Relaxed structures: HfTiMoCu

In HfTiMoCu, every Cu atom was replaced by Ni, Zn or Pd. Each began in the structure of HfTiMoCu, and the atoms and the lattice relaxed within its symmetry.

HfTiMoCu (F-43m), relaxed in PBEsol (our DFT code):
{"group": "F-43m", "cell": {"a": 6.324}, "sites": [["Cu", "4d", 0.25, 0.25, 0.75], ["Hf", "4a", 0, 0, 0], ["Mo", "4c", 0.25, 0.25, 0.25], ["Ti", "4b", 0, 0, 0.5]]}

HfTiMoCu (F-43m), relaxed in AM05 (VASP):
{"group": "F-43m", "cell": {"a": 6.316}, "sites": [["Cu", "4d", 0.25, 0.25, 0.75], ["Hf", "4a", 0, 0, 0], ["Mo", "4c", 0.25, 0.25, 0.25], ["Ti", "4b", 0, 0, 0.5]]}

HfTiMoCu (F-43m), relaxed in r2SCAN+rVV10 (our DFT code):
{"group": "F-43m", "cell": {"a": 6.35}, "sites": [["Cu", "4d", 0.25, 0.25, 0.75], ["Hf", "4a", 0, 0, 0], ["Mo", "4c", 0.25, 0.25, 0.25], ["Ti", "4b", 0, 0, 0.5]]}

HfTiMoCu (F-43m), relaxed in MS1 (VASP):
{"group": "F-43m", "cell": {"a": 6.355}, "sites": [["Cu", "4d", 0.25, 0.25, 0.75], ["Hf", "4a", 0, 0, 0], ["Mo", "4c", 0.25, 0.25, 0.25], ["Ti", "4b", 0, 0, 0.5]]}

HfTiMoCu (F-43m), relaxed in HSE06 (our DFT code):
{"group": "F-43m", "cell": {"a": 6.38}, "sites": [["Cu", "4d", 0.25, 0.25, 0.75], ["Hf", "4a", 0, 0, 0], ["Mo", "4c", 0.25, 0.25, 0.25], ["Ti", "4b", 0, 0, 0.5]]}

HfTiMoNi (F-43m), relaxed in AM05 (VASP):
{"group": "F-43m", "cell": {"a": 6.247}, "sites": [["Hf", "4a", 0, 0, 0], ["Mo", "4c", 0.25, 0.25, 0.25], ["Ni", "4d", 0.25, 0.25, 0.75], ["Ti", "4b", 0, 0, 0.5]]}

HfTiMoNi (F-43m), relaxed in MS1 (VASP):
{"group": "F-43m", "cell": {"a": 6.294}, "sites": [["Hf", "4a", 0, 0, 0], ["Mo", "4c", 0.25, 0.25, 0.25], ["Ni", "4d", 0.25, 0.25, 0.75], ["Ti", "4b", 0, 0, 0.5]]}

HfTiMoNi (F-43m), relaxed in HSE06 (our DFT code):
{"group": "F-43m", "cell": {"a": 6.3}, "sites": [["Hf", "4a", 0, 0, 0], ["Mo", "4c", 0.25, 0.25, 0.25], ["Ni", "4d", 0.25, 0.25, 0.75], ["Ti", "4b", 0, 0, 0.5]]}

HfTiMoZn (F-43m), relaxed in PBEsol (our DFT code):
{"group": "F-43m", "cell": {"a": 6.405}, "sites": [["Hf", "4a", 0, 0, 0], ["Mo", "4c", 0.25, 0.25, 0.25], ["Ti", "4b", 0, 0, 0.5], ["Zn", "4d", 0.25, 0.25, 0.75]]}

HfTiMoZn (F-43m), relaxed in AM05 (VASP):
{"group": "F-43m", "cell": {"a": 6.398}, "sites": [["Hf", "4a", 0, 0, 0], ["Mo", "4c", 0.25, 0.25, 0.25], ["Ti", "4b", 0, 0, 0.5], ["Zn", "4d", 0.25, 0.25, 0.75]]}

HfTiMoZn (F-43m), relaxed in r2SCAN+rVV10 (our DFT code):
{"group": "F-43m", "cell": {"a": 6.435}, "sites": [["Hf", "4a", 0, 0, 0], ["Mo", "4c", 0.25, 0.25, 0.25], ["Ti", "4b", 0, 0, 0.5], ["Zn", "4d", 0.25, 0.25, 0.75]]}

HfTiMoZn (F-43m), relaxed in MS1 (VASP):
{"group": "F-43m", "cell": {"a": 6.442}, "sites": [["Hf", "4a", 0, 0, 0], ["Mo", "4c", 0.25, 0.25, 0.25], ["Ti", "4b", 0, 0, 0.5], ["Zn", "4d", 0.25, 0.25, 0.75]]}

HfTiMoZn (F-43m), relaxed in HSE06 (our DFT code):
{"group": "F-43m", "cell": {"a": 6.465}, "sites": [["Hf", "4a", 0, 0, 0], ["Mo", "4c", 0.25, 0.25, 0.25], ["Ti", "4b", 0, 0, 0.5], ["Zn", "4d", 0.25, 0.25, 0.75]]}

HfTiMoPd (F-43m), relaxed in PBEsol (our DFT code):
{"group": "F-43m", "cell": {"a": 6.384}, "sites": [["Hf", "4a", 0, 0, 0], ["Mo", "4c", 0.25, 0.25, 0.25], ["Pd", "4d", 0.25, 0.25, 0.75], ["Ti", "4b", 0, 0, 0.5]]}

HfTiMoPd (F-43m), relaxed in AM05 (VASP):
{"group": "F-43m", "cell": {"a": 6.372}, "sites": [["Hf", "4a", 0, 0, 0], ["Mo", "4c", 0.25, 0.25, 0.25], ["Pd", "4d", 0.25, 0.25, 0.75], ["Ti", "4b", 0, 0, 0.5]]}

HfTiMoPd (F-43m), relaxed in r2SCAN+rVV10 (our DFT code):
{"group": "F-43m", "cell": {"a": 6.412}, "sites": [["Hf", "4a", 0, 0, 0], ["Mo", "4c", 0.25, 0.25, 0.25], ["Pd", "4d", 0.25, 0.25, 0.75], ["Ti", "4b", 0, 0, 0.5]]}

HfTiMoPd (F-43m), relaxed in MS1 (VASP):
{"group": "F-43m", "cell": {"a": 6.414}, "sites": [["Hf", "4a", 0, 0, 0], ["Mo", "4c", 0.25, 0.25, 0.25], ["Pd", "4d", 0.25, 0.25, 0.75], ["Ti", "4b", 0, 0, 0.5]]}

HfTiMoPd (F-43m), relaxed in HSE06 (our DFT code):
{"group": "F-43m", "cell": {"a": 6.426}, "sites": [["Hf", "4a", 0, 0, 0], ["Mo", "4c", 0.25, 0.25, 0.25], ["Pd", "4d", 0.25, 0.25, 0.75], ["Ti", "4b", 0, 0, 0.5]]}

HfTiMoPd (F-43m), held on the lattice of HfTiMoCu, relaxed in r2SCAN (our DFT code):
{"group": "F-43m", "cell": {"a": 6.371}, "sites": [["Hf", "4a", 0, 0, 0], ["Mo", "4c", 0.25, 0.25, 0.25], ["Pd", "4d", 0.25, 0.25, 0.75], ["Ti", "4b", 0, 0, 0.5]]}

HfTiMoPd (F-43m), held on the lattice of HfTiMoCu, relaxed in PBEsol (our DFT code):
{"group": "F-43m", "cell": {"a": 6.324}, "sites": [["Hf", "4a", 0, 0, 0], ["Mo", "4c", 0.25, 0.25, 0.25], ["Pd", "4d", 0.25, 0.25, 0.75], ["Ti", "4b", 0, 0, 0.5]]}

HfTiMoPd (F-43m), held on the lattice of HfTiMoCu, relaxed in AM05 (VASP):
{"group": "F-43m", "cell": {"a": 6.316}, "sites": [["Hf", "4a", 0, 0, 0], ["Mo", "4c", 0.25, 0.25, 0.25], ["Pd", "4d", 0.25, 0.25, 0.75], ["Ti", "4b", 0, 0, 0.5]]}

HfTiMoPd (F-43m), held on the lattice of HfTiMoCu, relaxed in r2SCAN+rVV10 (our DFT code):
{"group": "F-43m", "cell": {"a": 6.351}, "sites": [["Hf", "4a", 0, 0, 0], ["Mo", "4c", 0.25, 0.25, 0.25], ["Pd", "4d", 0.25, 0.25, 0.75], ["Ti", "4b", 0, 0, 0.5]]}

HfTiMoPd (F-43m), held on the lattice of HfTiMoCu, relaxed in MS1 (VASP):
{"group": "F-43m", "cell": {"a": 6.354}, "sites": [["Hf", "4a", 0, 0, 0], ["Mo", "4c", 0.25, 0.25, 0.25], ["Pd", "4d", 0.25, 0.25, 0.75], ["Ti", "4b", 0, 0, 0.5]]}

HfTiMoPd (F-43m), held on the lattice of HfTiMoCu, relaxed in HSE06 (our DFT code):
{"group": "F-43m", "cell": {"a": 6.38}, "sites": [["Hf", "4a", 0, 0, 0], ["Mo", "4c", 0.25, 0.25, 0.25], ["Pd", "4d", 0.25, 0.25, 0.75], ["Ti", "4b", 0, 0, 0.5]]}
